Monoclinic Cd4S3Te from first principles

This crystal was modelled from Cd4Se3Te (Pm; itself made from CdSe by substitution) by replacing Se by S.

Structure relaxed by HSE06 in our DFT code. Relaxed separately: r2SCAN (our DFT code), the machine-learned potential PET-OMat-S+D3(BJ) and revTPSS (VASP).

Computing times, on virtual CPUs of a shared AMD EPYC server
Method | k-points | One run
HSE06 (our DFT code) | 3×5×3 | 84 s on 2 CPUs
r2SCAN (our DFT code) | 3×5×3 | 48 s on 1 CPU
revTPSS (VASP) | 3×5×3 | not given
TM (VASP) | 3×5×3 | not given
DSH (VASP) | 2×3×2 | not given
PET-OMat-S+D3(BJ) | n/a | under 1 s on 1 CPU
One run is the wall time to compute the 8-atom cell from scratch, at fixed geometry with those k-points, plus any analysis of its bands, orbitals and charges, which differs between methods. One run of DSH (VASP) leaves out the run for its permittivity.

Spin-orbit coupling is left out of the properties listed below, though the crystal holds Te. The formation energy's elemental references include the S8 molecule.

The crystal is monoclinic (Pm). Its primitive cell in JSON:
{"lattice_angstrom": [[6.9776, 0.0, 0.007], [0.0, 4.2843, 0.0], [0.0074, 0.0, 7.4205]], "species": ["S", "S", "S", "Cd", "Cd", "Cd", "Cd", "Te"], "fractional": [[0.1196, 0.0, 0.8248], [0.6225, 0.5, 0.6712], [0.1235, 0.5, 0.341], [0.4864, 0.0, 0.8117], [0.9919, 0.5, 0.6675], [0.4871, 0.5, 0.3563], [0.0348, 0.0, 0.1652], [0.6309, 0.0, 0.1623]]}

At 0 K, HSE06 finds no imaginary vibration at the zone centre.

Property | HSE06 | r2SCAN | PET-OMat-S+D3(BJ) | revTPSS
Band gap (eV) | 1.25 | 0.81 | n/a | 0.56
Formation energy (eV/atom) | −0.708 | −0.730 | −0.576 | −0.489
Volume per atom (Å³) | 27.73 | 27.63 | 27.38 | 27.93
Bulk modulus (GPa) | n/a | n/a | 53 | n/a
Harmonic-mean electron mass (m_e) | n/a | 0.136 | n/a | n/a
Harmonic-mean hole mass (m_e) | n/a | 0.34 | n/a | n/a

In HSE06 the gap is direct. The hybrid DSH in the program VASP disagrees on the band gap, giving 1.68 eV.